Relaxed structures: InGaP2

In InGaP2, one In atom in 8 was replaced by Mg or Cd. All runs used one cell of 32 atoms, in which the atoms and the lattice relaxed.

Cd substituting for In in InGaP2 (P-4m2), 1 in 8, relaxed in PBE (VASP):
{"group": "I-42m", "cell": {"a": 11.396, "c": 11.57}, "sites": [["Cd", "2a", 0, 0, 0], ["Ga", "16j", 0.0019, 0.2494, 0.7497], ["In", "2b", 0, 0, 0.5], ["In", "4c", 0, 0.5, 0], ["In", "8i", 0.2483, 0.2483, 0.9987], ["P", "8i", 0.124, 0.124, 0.8635], ["P", "8i", 0.1252, 0.1252, 0.3648], ["P", "16j", 0.1241, 0.374, 0.135]]}
